Relaxed structures: Li2ScAg2

One point defect at a time was put into Li2ScAg2: Sc vacancy; Li-on-Ag antisite. The perfect cell has 30 atoms. Its lattice was held, and the atoms relaxed.

A neutral Sc vacancy in Li2ScAg2 (C2/m), 30-atom cell, relaxed in PBEsol (VASP):
{"group": "C2/m", "cell": {"a": 8.974, "b": 12.288, "c": 9.046, "beta": 92.53}, "sites": [["Ag", "4i", 0.0844, 0, 0.305], ["Ag", "4i", 0.1131, 0.5, 0.8014], ["Ag", "8j", 0.1078, 0.184, 0.8033], ["Ag", "8j", 0.1088, 0.3401, 0.3065], ["Li", "4i", 0.1962, 0, 0.6041], ["Li", "4i", 0.2438, 0, 0.8865], ["Li", "8j", 0.1714, 0.1503, 0.1021], ["Li", "8j", 0.209, 0.3368, 0.6258], ["Sc", "2d", 0, 0.5, 0.5], ["Sc", "4g", 0, 0.3514, 0], ["Sc", "4h", 0, 0.1783, 0.5]]}

A neutral Li-on-Ag antisite in Li2ScAg2 (C2/m), 30-atom cell, relaxed in PBEsol (VASP):
30
Lattice="-0.1004 6.144 4.4857 -0.1004 -6.144 4.4857 9.0438 0 -0.1977" pbc="T T T"
Li 2.645 0 0.914
Li 5.568 0 1.661
Li 0.975 -2.034 1.777
Li 0.975 2.034 1.777
Li 7.98 0 2.496
Li 3.4 -2.049 2.637
Li 3.4 2.049 2.637
Ag 6.199 -2.017 3.401
Ag 6.199 2.017 3.401
Ag 1.657 -4.12 3.541
Ag 1.691 0 3.548
Ag 1.657 4.12 3.541
Sc 4.449 -4.045 4.354
Sc 4.441 0 4.418
Sc 4.449 4.045 4.354
Sc -0.077 -2.046 4.502
Sc -0.077 2.046 4.502
Ag 7.186 -4.093 5.238
Ag 7.186 4.093 5.238
Ag 7.224 0 5.284
Ag 2.68 -2.075 5.392
Ag 2.68 2.075 5.392
Li 5.458 -2.056 6.153
Li 5.458 2.056 6.153
Li 0.945 0 6.266
Li 7.811 -2.09 6.99
Li 7.811 2.09 6.99
Li 3.303 0 7.092
Ag 6.006 0 7.879
Sc 8.742 0 8.662
